CsK2Al3Bi3H3 (R3)

CsK2Al3Bi3H3 was derived from CsInBiH (P3m1) by replacing In by Al, then replacing 66.7% of the Cs by K in an ordered pattern.

Method
The geometry is from HSE06 (our DFT code, 420 eV cutoff) under symmetry constraints. Values from r2SCAN (our DFT code) and the machine-learned potential SevenNet-l3i5 follow a separate relaxation.

Computing times, on virtual CPUs of a shared Intel Xeon server
Method | k-points | One run
HSE06 (our DFT code) | 4×4×4 | 1.8 min on 2 CPUs
r2SCAN (our DFT code) | 4×4×4 | 69 s on 1 CPU
SevenNet-l3i5 | n/a | under 1 s on 1 CPU
One run is the wall time to compute the 12-atom cell from scratch, at fixed geometry with those k-points, plus any analysis of its bands, orbitals and charges, which differs between methods.

Spin-orbit coupling is left out of the properties listed below, though the crystal holds Bi.

Structure
data_CsK2Al3Bi3H3
_symmetry_space_group_name_H-M 'R3'
_symmetry_Int_Tables_number 146
_cell_length_a 7.8
_cell_length_b 7.8
_cell_length_c 19.122
_cell_angle_alpha 90
_cell_angle_beta 90
_cell_angle_gamma 120
loop_
_atom_site_label
_atom_site_fract_x
_atom_site_fract_y
_atom_site_fract_z
H1 0.0054 0.3546 0.2818
Al1 0.0033 0.3432 0.1952
K1 0 0 0.9972
K2 0 0 0.6688
Cs1 0 0 0.3316
Bi1 0.328 0.3239 0.1454

Properties
Property | Method and value
Band gap (eV) | HSE06 gives 1.20, r2SCAN gives 1.02
Formation energy (eV/atom) | HSE06 gives −0.328, r2SCAN gives −0.364, SevenNet-l3i5 gives −0.277
Volume per atom (Å³) | HSE06 gives 27.99, r2SCAN gives 27.88, SevenNet-l3i5 gives 28.77
Bulk modulus (GPa) | SevenNet-l3i5 gives 19
Harmonic-mean electron mass (m_e) | r2SCAN gives 0.077

In HSE06 the gap is direct in this ordered cell. PBEsol in our DFT code disagrees on the band gap, giving 0.66 eV. WC in the program GPAW disagrees on the band gap, giving 0.71 eV.

Stability
At 0 K, HSE06 finds no imaginary vibration at the zone centre. Its HSE06 energy of mixing from CsAlBiH and KAlBiH in the P3m1 structure is +4 meV/atom.